Relaxed structures: TiPtSe2Te2

In TiPtSe2Te2, one Te atom in 8 (next to 1 Pt and 2 Ti) was replaced by Br or Bi. All runs used one cell of 24 atoms, in which the atoms and the lattice relaxed.

TiPtSe2Te2 (Pm), relaxed in r2SCAN+rVV10 (VASP):
{"group": "Pm", "cell": {"a": 6.236, "b": 3.745, "c": 6.336, "beta": 90.16}, "sites": [["Pt", "1b", 0.4744, 0.5, 0.0019], ["Se", "1a", 0.656, 0, 0.7973], ["Se", "1b", 0.154, 0.5, 0.7272], ["Te", "1a", 0.3369, 0, 0.2725], ["Te", "1b", 0.8356, 0.5, 0.234], ["Ti", "1a", 0.043, 0, 0.9671]]}

Br substituting for Te (next to 1 Pt and 2 Ti) in TiPtSe2Te2 (Pm), 1 in 8, relaxed in PBE+D3(BJ) (VASP):
24
Lattice="-5.8611 0 6.0888 6.0518 0 6.2779 -5.9564 7.4314 -0.0946" pbc="T T T"
Ti -6.054 7.4 0.219
Se -1.695 1.804 0.926
Te -4.149 3.683 2.038
Te 1.808 0.033 2.133
Pt -5.92 5.574 2.775
Pt 0.035 1.868 2.918
Se -1.208 0 4.094
Se -1.19 3.75 4.099
Te -4.397 5.574 5.035
Te -4.387 1.836 5.059
Te 1.569 1.88 5.154
Ti -6.038 3.729 6.393
Ti -6.038 7.418 6.393
Ti -0.003 3.747 6.496
Se -7.698 5.574 6.831
Se -1.599 1.912 7.109
Se -1.609 5.574 7.075
Te -4.131 3.802 8.233
Te -4.131 7.345 8.233
Pt -6.043 5.574 8.729
Pt 0.13 1.848 9.101
Se -7.051 7.397 10.188
Se -1.113 3.716 10.277
Br -4.331 5.574 11.481

Bi substituting for Te (next to 1 Pt and 2 Ti) in TiPtSe2Te2 (Pm), 1 in 8, relaxed in PBE+D3(BJ) (VASP):
24
Lattice="-5.985 0 6.2153 5.9829 0 6.2113 -5.984 7.3468 0.002" pbc="T T T"
Ti -0.207 0.03 0.358
Se -1.78 1.86 0.949
Te -4.241 3.682 2.122
Te -4.241 7.338 2.122
Pt -0.015 1.856 2.921
Pt -6.034 5.51 2.911
Se -1.295 0.012 4.127
Se -1.242 3.721 4.15
Te -4.487 1.776 5.182
Te 1.497 1.898 5.18
Te -4.495 5.51 5.167
Ti -6.163 3.682 6.515
Ti -6.163 7.338 6.515
Ti -0.209 3.644 6.571
Se -7.804 5.51 7.028
Se -1.779 5.51 7.101
Se -1.781 1.813 7.162
Te -4.229 3.696 8.314
Te -4.229 7.324 8.314
Pt -6.044 5.51 9.023
Pt -0.016 1.818 9.134
Se -1.296 3.662 10.341
Se -7.227 7.3 10.365
Bi -4.335 5.51 11.359

Bi substituting for Te (next to 1 Pt and 2 Ti) in TiPtSe2Te2 (Pm), 1 in 8, relaxed in r2SCAN+rVV10 (VASP):
24
Lattice="-6.4149 0 6.3656 6.2919 0 6.2452 -6.3534 7.3661 0.0602" pbc="T T T"
Ti -0.257 0.019 0.312
Se -1.754 1.872 1.02
Te -4.662 3.686 2.188
Te -4.662 7.363 2.188
Pt -0.006 1.864 3.014
Pt -6.396 5.525 3.065
Se -1.338 0.022 4.146
Se -1.298 3.734 4.168
Te -4.895 1.735 5.317
Te 1.458 1.948 5.257
Te -4.918 5.525 5.306
Ti -6.645 3.699 6.619
Ti -0.318 3.664 6.618
Ti -6.645 7.35 6.619
Se -8.225 5.525 7.245
Se -1.816 1.811 7.325
Se -1.823 5.525 7.286
Te -4.705 3.7 8.463
Te -4.705 7.349 8.463
Pt -0.068 1.819 9.319
Pt -6.44 5.525 9.293
Se -1.399 3.661 10.451
Se -7.713 7.315 10.534
Bi -4.78 5.525 11.593
